Relaxed structures: TaSi5CGe5

In TaSi5CGe5, every Ta atom was replaced by Zr, Nb or Hf. Each began in the structure of TaSi5CGe5, and the atoms and the lattice relaxed within its symmetry.

TaSi5CGe5 (P3m1), unstable to distortion according to a learned potential, relaxed in PBEsol (GPAW):
{"group": "P3m1", "cell": {"a": 3.734, "c": 19.645}, "sites": [["C", "1b", "1/3", "2/3", 0.5477], ["Ge", "1a", 0, 0, 0.3994], ["Ge", "1a", 0, 0, 0.8607], ["Ge", "1b", "1/3", "2/3", 0.0343], ["Ge", "1c", "2/3", "1/3", 0.2323], ["Ge", "1c", "2/3", "1/3", 0.6926], ["Si", "1a", 0, 0, 0.5215], ["Si", "1a", 0, 0, 0.9826], ["Si", "1b", "1/3", "2/3", 0.6446], ["Si", "1c", "2/3", "1/3", 0.3548], ["Si", "1c", "2/3", "1/3", 0.8138], ["Ta", "1b", "1/3", "2/3", 0.1656]]}

ZrSi5CGe5 (P3m1), unstable to distortion according to a learned potential, relaxed in PBEsol (GPAW):
{"group": "P3m1", "cell": {"a": 3.641, "c": 20.669}, "sites": [["C", "1b", "1/3", "2/3", 0.5526], ["Ge", "1a", 0, 0, 0.4105], ["Ge", "1a", 0, 0, 0.8553], ["Ge", "1b", "1/3", "2/3", 0.0236], ["Ge", "1c", "2/3", "1/3", 0.2481], ["Ge", "1c", "2/3", "1/3", 0.693], ["Si", "1a", 0, 0, 0.5261], ["Si", "1a", 0, 0, 0.9705], ["Si", "1b", "1/3", "2/3", 0.6446], ["Si", "1c", "2/3", "1/3", 0.3625], ["Si", "1c", "2/3", "1/3", 0.8076], ["Zr", "1b", "1/3", "2/3", 0.1556]]}

NbSi5CGe5 (P3m1), unstable to distortion according to a learned potential, relaxed in PBEsol (GPAW):
{"group": "P3m1", "cell": {"a": 3.731, "c": 19.657}, "sites": [["C", "1b", "1/3", "2/3", 0.5479], ["Ge", "1a", 0, 0, 0.3995], ["Ge", "1a", 0, 0, 0.8608], ["Ge", "1b", "1/3", "2/3", 0.0341], ["Ge", "1c", "2/3", "1/3", 0.2323], ["Ge", "1c", "2/3", "1/3", 0.6928], ["Nb", "1b", "1/3", "2/3", 0.1653], ["Si", "1a", 0, 0, 0.5214], ["Si", "1a", 0, 0, 0.9826], ["Si", "1b", "1/3", "2/3", 0.6447], ["Si", "1c", "2/3", "1/3", 0.3546], ["Si", "1c", "2/3", "1/3", 0.8139]]}

HfSi5CGe5 (P3m1), unstable to distortion according to a learned potential, relaxed in PBEsol (GPAW):
{"group": "P3m1", "cell": {"a": 3.79, "c": 19.628}, "sites": [["C", "1b", "1/3", "2/3", 0.5485], ["Ge", "1a", 0, 0, 0.4005], ["Ge", "1a", 0, 0, 0.8585], ["Ge", "1b", "1/3", "2/3", 0.0286], ["Ge", "1c", "2/3", "1/3", 0.2359], ["Ge", "1c", "2/3", "1/3", 0.6917], ["Hf", "1b", "1/3", "2/3", 0.1668], ["Si", "1a", 0, 0, 0.5228], ["Si", "1a", 0, 0, 0.9804], ["Si", "1b", "1/3", "2/3", 0.6454], ["Si", "1c", "2/3", "1/3", 0.3574], ["Si", "1c", "2/3", "1/3", 0.8133]]}
